Relaxed structures: BaYZn2Ge2

Films of BaYZn2Ge2 with (11-20) faces were cut to different thicknesses. Each has the bulk's composition, and bare surfaces. Indices refer to the conventional cell of the ordered crystal (P-3m1). The in-plane lattice was held at the bulk's, and all atoms relaxed.

BaYZn2Ge2 (P-3m1), relaxed in PBEsol:
{"group": "P-3m1", "cell": {"a": 4.234, "c": 8.831}, "sites": [["Ba", "1a", 0, 0, 0], ["Ge", "2d", "1/3", "2/3", 0.7175], ["Y", "1b", 0, 0, 0.5], ["Zn", "2d", "1/3", "2/3", 0.2891]]}

The (11-20) surface of BaYZn2Ge2 (P-3m1), 4.2 Å film, relaxed in r2SCAN:
12
Lattice="9.0438 0 0 0 7.3672 0 0 0 15.117" pbc="T T F"
Zn 6.471 1.035 6.387
Ba 0 3.684 6.381
Zn 2.573 6.332 6.387
Ge 2.552 1.381 6.614
Ge 6.492 5.986 6.614
Y 4.522 3.684 6.725
Y 4.522 0 8.392
Ge 6.492 2.302 8.503
Ge 2.552 5.065 8.503
Ba 0 0 8.736
Zn 2.573 2.649 8.73
Zn 6.471 4.719 8.73

The (11-20) surface of BaYZn2Ge2 (P-3m1), 4.2 Å film, relaxed in PBEsol:
12
Lattice="8.8308 0 0 0 7.3339 0 0 0 15.117" pbc="T T F"
Zn 6.198 1.066 6.368
Zn 2.633 6.268 6.368
Ba 0 3.667 6.518
Ge 2.521 1.361 6.588
Ge 6.309 5.973 6.588
Y 4.415 3.667 6.684
Y 4.415 0 8.433
Ge 6.309 2.306 8.529
Ge 2.521 5.028 8.529
Ba 0 0 8.599
Zn 2.633 2.601 8.749
Zn 6.198 4.732 8.749

The (11-20) surface of BaYZn2Ge2 (P-3m1), 6.4 Å film, relaxed in r2SCAN:
18
Lattice="9.0438 0 0 0 7.3672 0 0 0 17.234" pbc="T T F"
Ba 0 3.684 6.228
Zn 6.094 1.1 6.397
Ge 2.856 1.369 6.365
Ge 6.188 5.998 6.365
Zn 2.95 6.267 6.397
Y 4.522 3.684 6.705
Ba 0 0 8.617
Y 4.522 0 8.617
Zn 2.488 2.372 8.617
Ge 6.659 2.451 8.617
Ge 2.385 4.916 8.617
Zn 6.556 4.995 8.617
Y 4.522 3.684 10.529
Zn 6.094 1.1 10.837
Zn 2.95 6.267 10.837
Ge 2.856 1.369 10.869
Ge 6.188 5.998 10.869
Ba 0 3.684 11.006

The (11-20) surface of BaYZn2Ge2 (P-3m1), 6.4 Å film, relaxed in PBEsol:
18
Lattice="8.8308 0 0 0 7.3339 0 0 0 17.234" pbc="T T F"
Ge 2.84 1.349 6.346
Ba 0 3.667 6.29
Ge 5.991 5.985 6.346
Zn 5.862 1.119 6.38
Zn 2.969 6.215 6.38
Y 4.415 3.667 6.738
Ba 0 0 8.617
Y 4.415 0 8.617
Zn 2.435 2.348 8.617
Ge 6.513 2.437 8.617
Ge 2.318 4.897 8.617
Zn 6.396 4.985 8.617
Y 4.415 3.667 10.496
Zn 5.862 1.119 10.854
Ge 2.84 1.349 10.888
Ba 0 3.667 10.944
Ge 5.991 5.985 10.888
Zn 2.969 6.215 10.854

The (11-20) surface of BaYZn2Ge2 (P-3m1), 8.5 Å film, relaxed in r2SCAN:
24
Lattice="9.0438 0 0 0 7.3672 0 0 0 19.351" pbc="T T F"
Ba 0 3.684 6.295
Zn 5.706 1.019 6.443
Ge 2.922 1.356 6.366
Ge 6.122 6.012 6.366
Zn 3.338 6.348 6.443
Y 4.522 3.684 6.815
Ba 0 0 8.328
Ge 6.663 2.442 8.518
Ge 2.381 4.926 8.518
Zn 2.448 2.383 8.607
Zn 6.596 4.984 8.607
Y 4.522 0 8.952
Y 4.522 3.684 10.399
Zn 6.596 1.3 10.744
Zn 2.448 6.067 10.744
Ge 2.381 1.242 10.833
Ge 6.663 6.125 10.833
Ba 0 3.684 11.023
Y 4.522 0 12.536
Zn 3.338 2.665 12.908
Zn 5.706 4.703 12.908
Ge 6.122 2.328 12.985
Ge 2.922 5.039 12.985
Ba 0 0 13.056

The (11-20) surface of BaYZn2Ge2 (P-3m1), 8.5 Å film, relaxed in PBEsol:
24
Lattice="8.8308 0 0 0 7.3339 0 0 0 19.351" pbc="T T F"
Ba 0 3.667 6.332
Ge 2.836 1.351 6.365
Ge 5.995 5.983 6.365
Zn 5.571 1.021 6.468
Zn 3.26 6.313 6.468
Y 4.415 3.667 6.841
Ba 0 0 8.295
Ge 6.524 2.428 8.522
Ge 2.306 4.906 8.522
Zn 2.39 2.368 8.615
Zn 6.441 4.966 8.615
Y 4.415 0 8.959
Y 4.415 3.667 10.392
Zn 6.441 1.299 10.736
Zn 2.39 6.034 10.736
Ge 2.306 1.239 10.829
Ge 6.524 6.095 10.829
Ba 0 3.667 11.056
Y 4.415 0 12.51
Zn 3.26 2.646 12.883
Zn 5.571 4.688 12.883
Ba 0 0 13.019
Ge 5.995 2.316 12.986
Ge 2.836 5.018 12.986
